Relaxed structures: AuSn

Superlattices of AuSn and AuIn were built with (0001) interfaces. Each has n planes of Sn and then n of In, and n was varied. Each stands free: its atoms and lattice relaxed, so the two kinds of layer share one in-plane lattice. The two pure crystals are given unstrained, in the same structure.

AuSn (P63/mmc), relaxed in r2SCAN (our DFT code):
{"group": "P6_3/mmc", "cell": {"a": 4.353, "c": 5.609}, "sites": [["Au", "2a", 0, 0, 0], ["Sn", "2c", "1/3", "2/3", 0.25]]}

AuSn (P63/mmc), relaxed in AM05 (VASP):
{"group": "P6_3/mmc", "cell": {"a": 4.326, "c": 5.539}, "sites": [["Au", "2a", 0, 0, 0], ["Sn", "2c", "1/3", "2/3", 0.25]]}

AuSn (P63/mmc), relaxed in MS0 (VASP):
{"group": "P6_3/mmc", "cell": {"a": 4.312, "c": 5.5}, "sites": [["Au", "2a", 0, 0, 0], ["Sn", "2c", "1/3", "2/3", 0.25]]}

AuSn (P63/mmc), relaxed in r2SCAN+D3(BJ)-ATM (our DFT code):
{"group": "P6_3/mmc", "cell": {"a": 4.334, "c": 5.589}, "sites": [["Au", "2a", 0, 0, 0], ["Sn", "2c", "1/3", "2/3", 0.25]]}

AuSn (P63/mmc), relaxed in HSE06 (our DFT code):
{"group": "P6_3/mmc", "cell": {"a": 4.365, "c": 5.579}, "sites": [["Au", "2a", 0, 0, 0], ["Sn", "2c", "1/3", "2/3", 0.25]]}

AuSn (P63/mmc), relaxed in WC (SIESTA):
{"group": "P6_3/mmc", "cell": {"a": 4.356, "c": 5.603}, "sites": [["Au", "2a", 0, 0, 0], ["Sn", "2c", "1/3", "2/3", 0.25]]}

Au2InSn (P-6m2), 1 + 1 superlattice, relaxed in r2SCAN (our DFT code):
{"group": "P-6m2", "cell": {"a": 4.285, "c": 5.649}, "sites": [["Au", "2i", "2/3", "1/3", 0.2489], ["In", "1a", 0, 0, 0], ["Sn", "1d", "1/3", "2/3", 0.5]]}

Au2InSn (P-6m2), 1 + 1 superlattice, relaxed in PBEsol (our DFT code):
{"group": "P-6m2", "cell": {"a": 4.263, "c": 5.597}, "sites": [["Au", "2i", "2/3", "1/3", 0.2491], ["In", "1a", 0, 0, 0], ["Sn", "1d", "1/3", "2/3", 0.5]]}

Au2InSn (P-6m2), 1 + 1 superlattice, relaxed in AM05 (VASP):
{"group": "P-6m2", "cell": {"a": 4.26, "c": 5.589}, "sites": [["Au", "2i", "2/3", "1/3", 0.2494], ["In", "1a", 0, 0, 0], ["Sn", "1d", "1/3", "2/3", 0.5]]}

Au2InSn (P-6m2), 1 + 1 superlattice, relaxed in MS0 (VASP):
{"group": "P-6m2", "cell": {"a": 4.258, "c": 5.536}, "sites": [["Au", "2i", "2/3", "1/3", 0.2496], ["In", "1a", 0, 0, 0], ["Sn", "1d", "1/3", "2/3", 0.5]]}

Au2InSn (P-6m2), 1 + 1 superlattice, relaxed in r2SCAN+D3(BJ)-ATM (our DFT code):
{"group": "P-6m2", "cell": {"a": 4.267, "c": 5.63}, "sites": [["Au", "2i", "2/3", "1/3", 0.2489], ["In", "1a", 0, 0, 0], ["Sn", "1d", "1/3", "2/3", 0.5]]}

Au2InSn (P-6m2), 1 + 1 superlattice, relaxed in HSE06 (our DFT code):
{"group": "P-6m2", "cell": {"a": 4.294, "c": 5.638}, "sites": [["Au", "2i", "2/3", "1/3", 0.2491], ["In", "1a", 0, 0, 0], ["Sn", "1d", "1/3", "2/3", 0.5]]}

Au2InSn (P-6m2), 1 + 1 superlattice, relaxed in WC (SIESTA):
{"group": "P-6m2", "cell": {"a": 4.281, "c": 5.647}, "sites": [["Au", "2i", "2/3", "1/3", 0.2488], ["In", "1a", 0, 0, 0], ["Sn", "1d", "1/3", "2/3", 0.5]]}

Au2InSn (P-3m1), 2 + 2 superlattice, relaxed in PBEsol (our DFT code):
{"group": "P-3m1", "cell": {"a": 4.276, "c": 11.155}, "sites": [["Au", "1a", 0, 0, 0], ["Au", "1b", 0, 0, 0.5], ["Au", "2c", 0, 0, 0.2484], ["In", "2d", "1/3", "2/3", 0.8772], ["Sn", "2d", "1/3", "2/3", 0.3741]]}

Au2InSn (P-3m1), 2 + 2 superlattice, relaxed in r2SCAN+D3(BJ)-ATM (our DFT code):
{"group": "P-3m1", "cell": {"a": 4.279, "c": 11.224}, "sites": [["Au", "1a", 0, 0, 0], ["Au", "1b", 0, 0, 0.5], ["Au", "2c", 0, 0, 0.2484], ["In", "2d", "1/3", "2/3", 0.8771], ["Sn", "2d", "1/3", "2/3", 0.3745]]}

Au2InSn (P-3m1), 2 + 2 superlattice, relaxed in HSE06 (our DFT code):
{"group": "P-3m1", "cell": {"a": 4.302, "c": 11.253}, "sites": [["Au", "1a", 0, 0, 0], ["Au", "1b", 0, 0, 0.5], ["Au", "2c", 0, 0, 0.2488], ["In", "2d", "1/3", "2/3", 0.8771], ["Sn", "2d", "1/3", "2/3", 0.3745]]}

Au2InSn (P-6m2), 3 + 3 superlattice, relaxed in r2SCAN (our DFT code) (doubtful: the k-mesh, or the interpolation on it, may be too coarse):
{"group": "P-6m2", "cell": {"a": 4.287, "c": 17.038}, "sites": [["Au", "2i", "2/3", "1/3", 0.0826], ["Au", "2i", "2/3", "1/3", 0.248], ["Au", "2i", "2/3", "1/3", 0.4159], ["In", "1c", "1/3", "2/3", 0], ["In", "2g", 0, 0, 0.1639], ["Sn", "1b", 0, 0, 0.5], ["Sn", "2h", "1/3", "2/3", 0.3307]]}

Au2InSn (P-6m2), 3 + 3 superlattice, relaxed in PBEsol (our DFT code) (doubtful: the k-mesh, or the interpolation on it, may be too coarse):
{"group": "P-6m2", "cell": {"a": 4.27, "c": 16.835}, "sites": [["Au", "2i", "2/3", "1/3", 0.0825], ["Au", "2i", "2/3", "1/3", 0.248], ["Au", "2i", "2/3", "1/3", 0.4158], ["In", "1c", "1/3", "2/3", 0], ["In", "2g", 0, 0, 0.164], ["Sn", "1b", 0, 0, 0.5], ["Sn", "2h", "1/3", "2/3", 0.3308]]}

Au2InSn (P-6m2), 3 + 3 superlattice, relaxed in r2SCAN+D3(BJ)-ATM (our DFT code) (doubtful: the k-mesh, or the interpolation on it, may be too coarse):
{"group": "P-6m2", "cell": {"a": 4.269, "c": 16.968}, "sites": [["Au", "2i", "2/3", "1/3", 0.0826], ["Au", "2i", "2/3", "1/3", 0.2481], ["Au", "2i", "2/3", "1/3", 0.4159], ["In", "1c", "1/3", "2/3", 0], ["In", "2g", 0, 0, 0.1641], ["Sn", "1b", 0, 0, 0.5], ["Sn", "2h", "1/3", "2/3", 0.3308]]}

Au2InSn (P-6m2), 3 + 3 superlattice, relaxed in HSE06 (our DFT code) (doubtful: the k-mesh, or the interpolation on it, may be too coarse):
{"group": "P-6m2", "cell": {"a": 4.293, "c": 17.035}, "sites": [["Au", "2i", "2/3", "1/3", 0.0828], ["Au", "2i", "2/3", "1/3", 0.2486], ["Au", "2i", "2/3", "1/3", 0.4161], ["In", "1c", "1/3", "2/3", 0], ["In", "2g", 0, 0, 0.1642], ["Sn", "1b", 0, 0, 0.5], ["Sn", "2h", "1/3", "2/3", 0.3311]]}

AuIn (P63/mmc), relaxed in r2SCAN (our DFT code):
{"group": "P6_3/mmc", "cell": {"a": 4.284, "c": 5.621}, "sites": [["Au", "2a", 0, 0, 0], ["In", "2c", "1/3", "2/3", 0.25]]}

AuIn (P63/mmc), relaxed in PBEsol (our DFT code):
{"group": "P6_3/mmc", "cell": {"a": 4.269, "c": 5.549}, "sites": [["Au", "2a", 0, 0, 0], ["In", "2c", "1/3", "2/3", 0.25]]}

AuIn (P63/mmc), relaxed in AM05 (VASP):
{"group": "P6_3/mmc", "cell": {"a": 4.276, "c": 5.535}, "sites": [["Au", "2a", 0, 0, 0], ["In", "2c", "1/3", "2/3", 0.25]]}

AuIn (P63/mmc), relaxed in MS0 (VASP):
{"group": "P6_3/mmc", "cell": {"a": 4.298, "c": 5.431}, "sites": [["Au", "2a", 0, 0, 0], ["In", "2c", "1/3", "2/3", 0.25]]}

AuIn (P63/mmc), relaxed in r2SCAN+D3(BJ)-ATM (our DFT code):
{"group": "P6_3/mmc", "cell": {"a": 4.262, "c": 5.612}, "sites": [["Au", "2a", 0, 0, 0], ["In", "2c", "1/3", "2/3", 0.25]]}

AuIn (P63/mmc), relaxed in HSE06 (our DFT code):
{"group": "P6_3/mmc", "cell": {"a": 4.302, "c": 5.631}, "sites": [["Au", "2a", 0, 0, 0], ["In", "2c", "1/3", "2/3", 0.25]]}

AuIn (P63/mmc), relaxed in WC (SIESTA):
{"group": "P6_3/mmc", "cell": {"a": 4.272, "c": 5.624}, "sites": [["Au", "2a", 0, 0, 0], ["In", "2c", "1/3", "2/3", 0.25]]}
